Relaxed structures: NbZrV2Si4

In NbZrV2Si4, every Zr atom was replaced by Ni, Ta or W. Each began in the structure of NbZrV2Si4, and the atoms and the lattice relaxed within its symmetry.

NbZrV2Si4 (Pmm2), unstable to distortion according to a learned potential, relaxed in PBEsol (VASP):
{"group": "Pmm2", "cell": {"a": 3.542, "b": 7.171, "c": 4.673}, "sites": [["Nb", "1d", 0.5, 0.5, 0.4774], ["Si", "2g", 0, 0.2452, 0.611], ["Si", "2h", 0.5, 0.267, 0.986], ["V", "1b", 0, 0.5, 0.9953], ["V", "1c", 0.5, 0, 0.6152], ["Zr", "1a", 0, 0, 0.1241]]}

NbWV2Si4 (Pmm2), held on the lattice of NbZrV2Si4, relaxed in PBEsol (VASP):
{"group": "Pmm2", "cell": {"a": 3.542, "b": 7.171, "c": 4.673}, "sites": [["Nb", "1d", 0.5, 0.5, 0.514], ["Si", "2g", 0, 0.2392, 0.5992], ["Si", "2h", 0.5, 0.254, 0.0909], ["V", "1b", 0, 0.5, 0.0058], ["V", "1c", 0.5, 0, 0.497], ["W", "1a", 0, 0, 0.009]]}
